Relaxed structures: Sc3Cu4Si4

In Sc3Cu4Si4, every Cu atom was replaced by Li, Co or Zn. Each began in the structure of Sc3Cu4Si4, and the atoms and the lattice relaxed within its symmetry.

Sc3Cu4Si4 (Immm), relaxed in r2SCAN (VASP):
{"group": "Immm", "cell": {"a": 3.945, "b": 6.392, "c": 13.047}, "sites": [["Cu", "8l", 0, 0.306, 0.3284], ["Sc", "2a", 0, 0, 0], ["Sc", "4j", 0, 0.5, 0.1267], ["Si", "4h", 0, 0.1867, 0.5], ["Si", "4i", 0, 0, 0.2166]]}

Sc3Cu4Si4 (Immm), relaxed in PBEsol (GPAW):
{"group": "Immm", "cell": {"a": 3.919, "b": 6.358, "c": 12.966}, "sites": [["Cu", "8l", 0, 0.3056, 0.3284], ["Sc", "2a", 0, 0, 0], ["Sc", "4j", 0, 0.5, 0.126], ["Si", "4h", 0, 0.188, 0.5], ["Si", "4i", 0, 0, 0.2168]]}

Sc3Cu4Si4 (Immm), relaxed in GAM (VASP):
{"group": "Immm", "cell": {"a": 3.884, "b": 6.331, "c": 12.869}, "sites": [["Cu", "8l", 0, 0.3039, 0.327], ["Sc", "2a", 0, 0, 0], ["Sc", "4j", 0, 0.5, 0.1251], ["Si", "4h", 0, 0.1861, 0.5], ["Si", "4i", 0, 0, 0.2161]]}

Sc3Li4Si4 (Immm), relaxed in PBEsol (GPAW):
{"group": "Immm", "cell": {"a": 4.079, "b": 6.32, "c": 13.461}, "sites": [["Li", "8l", 0, 0.306, 0.3274], ["Sc", "2a", 0, 0, 0], ["Sc", "4j", 0, 0.5, 0.1261], ["Si", "4h", 0, 0.1868, 0.5], ["Si", "4i", 0, 0, 0.2127]]}

Sc3Li4Si4 (Immm), relaxed in GAM (VASP):
{"group": "Immm", "cell": {"a": 4.058, "b": 6.064, "c": 13.28}, "sites": [["Li", "8l", 0, 0.3048, 0.3278], ["Sc", "2a", 0, 0, 0], ["Sc", "4j", 0, 0.5, 0.1237], ["Si", "4h", 0, 0.192, 0.5], ["Si", "4i", 0, 0, 0.2107]]}

Sc3Co4Si4 (Immm), relaxed in PBEsol (GPAW):
{"group": "Immm", "cell": {"a": 3.749, "b": 6.446, "c": 12.457}, "sites": [["Co", "8l", 0, 0.3057, 0.3249], ["Sc", "2a", 0, 0, 0], ["Sc", "4j", 0, 0.5, 0.1271], ["Si", "4h", 0, 0.1892, 0.5], ["Si", "4i", 0, 0, 0.2198]]}

Sc3Co4Si4 (Immm), relaxed in GAM (VASP):
{"group": "Immm", "cell": {"a": 3.671, "b": 6.434, "c": 12.491}, "sites": [["Co", "8l", 0, 0.3038, 0.3256], ["Sc", "2a", 0, 0, 0], ["Sc", "4j", 0, 0.5, 0.1269], ["Si", "4h", 0, 0.1854, 0.5], ["Si", "4i", 0, 0, 0.2192]]}

Sc3Zn4Si4 (Immm), relaxed in PBEsol (GPAW):
{"group": "Immm", "cell": {"a": 3.939, "b": 6.502, "c": 13.68}, "sites": [["Sc", "2a", 0, 0, 0], ["Sc", "4j", 0, 0.5, 0.1218], ["Si", "4h", 0, 0.1829, 0.5], ["Si", "4i", 0, 0, 0.2193], ["Zn", "8l", 0, 0.3076, 0.3374]]}

Sc3Zn4Si4 (Immm), relaxed in GAM (VASP):
{"group": "Immm", "cell": {"a": 3.913, "b": 6.524, "c": 13.303}, "sites": [["Sc", "2a", 0, 0, 0], ["Sc", "4j", 0, 0.5, 0.1226], ["Si", "4h", 0, 0.1792, 0.5], ["Si", "4i", 0, 0, 0.2183], ["Zn", "8l", 0, 0.3049, 0.3324]]}

Sc3Li4Si4 (Immm), held on the lattice of Sc3Cu4Si4, relaxed in r2SCAN (VASP):
{"group": "Immm", "cell": {"a": 3.946, "b": 6.392, "c": 13.047}, "sites": [["Li", "8l", 0, 0.3067, 0.3267], ["Sc", "2a", 0, 0, 0], ["Sc", "4j", 0, 0.5, 0.1278], ["Si", "4h", 0, 0.1836, 0.5], ["Si", "4i", 0, 0, 0.214]]}

Sc3Li4Si4 (Immm), held on the lattice of Sc3Cu4Si4, relaxed in PBEsol (GPAW):
{"group": "Immm", "cell": {"a": 3.919, "b": 6.358, "c": 12.966}, "sites": [["Li", "8l", 0, 0.3073, 0.3271], ["Sc", "2a", 0, 0, 0], ["Sc", "4j", 0, 0.5, 0.1268], ["Si", "4h", 0, 0.1856, 0.5], ["Si", "4i", 0, 0, 0.2146]]}

Sc3Li4Si4 (Immm), held on the lattice of Sc3Cu4Si4, relaxed in GAM (VASP):
{"group": "Immm", "cell": {"a": 3.884, "b": 6.331, "c": 12.869}, "sites": [["Li", "8l", 0, 0.3067, 0.3271], ["Sc", "2a", 0, 0, 0], ["Sc", "4j", 0, 0.5, 0.1251], ["Si", "4h", 0, 0.1861, 0.5], ["Si", "4i", 0, 0, 0.2147]]}
